Relaxed structures: CdSe

Films of CdSe with (110) faces were cut to different thicknesses. Each has the bulk's composition, and bare surfaces. The in-plane lattice was held at the bulk's, and all atoms relaxed.

The (110) surface of CdSe (F-43m), 4.3 Å film, relaxed in r2SCAN (VASP):
4
Lattice="6.1379 0 0 0 4.3401 0 0 0 15.1533" pbc="T T F"
Se 4.372 0 6.277
Cd 3.3 2.17 7.243
Cd 0.231 0 7.91
Se 1.303 2.17 8.876

The (110) surface of CdSe (F-43m), 4.3 Å film, relaxed in LDA (CP2K):
4
Lattice="6.0394 0 0 0 4.2705 0 0 0 15.1533" pbc="T T F"
Se 4.307 0 6.27
Cd 3.242 2.135 7.245
Cd 0.223 0 7.908
Se 1.287 2.135 8.883

The (110) surface of CdSe (F-43m), 6.5 Å film, relaxed in r2SCAN (VASP):
6
Lattice="6.1379 0 0 0 4.3401 0 0 0 17.3066" pbc="T T F"
Se 4.59 0 6.323
Cd 3.306 2.17 6.907
Cd 5.883 0 8.653
Se 1.342 2.17 8.653
Cd 3.306 2.17 10.399
Se 4.59 0 10.984

The (110) surface of CdSe (F-43m), 6.5 Å film, relaxed in LDA (CP2K):
6
Lattice="6.0394 0 0 0 4.2705 0 0 0 17.3066" pbc="T T F"
Se 4.53 0 6.341
Cd 3.257 2.135 6.957
Cd 5.773 0 8.653
Se 1.3 2.135 8.653
Cd 3.257 2.135 10.35
Se 4.53 0 10.965

The (110) surface of CdSe (F-43m), 8.6 Å film, relaxed in r2SCAN (VASP):
8
Lattice="6.1379 0 0 0 4.3401 0 0 0 19.4599" pbc="T T F"
Se 4.562 0 6.263
Cd 3.368 2.17 7.041
Cd 6.011 0 8.449
Se 1.404 2.17 8.756
Se 4.473 0 10.704
Cd 2.942 2.17 11.011
Cd 0.299 0 12.419
Se 1.493 2.17 13.197

The (110) surface of CdSe (F-43m), 8.6 Å film, relaxed in LDA (CP2K):
8
Lattice="6.0394 0 0 0 4.2705 0 0 0 19.4599" pbc="T T F"
Se 4.5 0 6.296
Cd 3.318 2.135 7.095
Cd 5.906 0 8.47
Se 1.374 2.135 8.779
Se 4.394 0 10.681
Cd 2.886 2.135 10.99
Cd 0.299 0 12.365
Se 1.48 2.135 13.164

The (110) surface of CdSe (F-43m), 10.8 Å film, relaxed in r2SCAN (VASP):
10
Lattice="6.1379 0 0 0 4.3401 0 0 0 21.6132" pbc="T T F"
Se 4.629 0 6.283
Cd 3.398 2.17 6.968
Cd 5.994 0 8.54
Se 1.41 2.17 8.653
Se 4.531 0 10.807
Cd 2.969 2.17 10.807
Se 1.41 2.17 12.96
Cd 5.994 0 13.073
Cd 3.398 2.17 14.645
Se 4.629 0 15.33

The (110) surface of CdSe (F-43m), 10.8 Å film, relaxed in LDA (CP2K):
10
Lattice="6.0394 0 0 0 4.2705 0 0 0 21.6132" pbc="T T F"
Se 4.57 0 6.339
Cd 3.349 2.135 7.047
Cd 5.891 0 8.582
Se 1.377 2.135 8.693
Se 4.455 0 10.807
Cd 2.918 2.135 10.807
Se 1.377 2.135 12.92
Cd 5.891 0 13.031
Cd 3.349 2.135 14.566
Se 4.57 0 15.274
